Relaxed structures: TaC

In TaC, every Ta atom was replaced by Ti, Nb or Hf. Each began in the structure of TaC, and the atoms and the lattice relaxed within its symmetry.

NbC (Fm-3m), relaxed in SCAN (GPAW):
{"group": "Fm-3m", "cell": {"a": 4.468}, "sites": [["C", "4b", 0, 0, 0.5], ["Nb", "4a", 0, 0, 0]]}

HfC (Fm-3m), held on the lattice of TaC, relaxed in PBEsol (VASP):
{"group": "Fm-3m", "cell": {"a": 4.444}, "sites": [["C", "4b", 0, 0, 0.5], ["Hf", "4a", 0, 0, 0]]}

HfC (Fm-3m), held on the lattice of TaC, relaxed in SCAN (GPAW):
{"group": "Fm-3m", "cell": {"a": 4.446}, "sites": [["C", "4b", 0, 0, 0.5], ["Hf", "4a", 0, 0, 0]]}
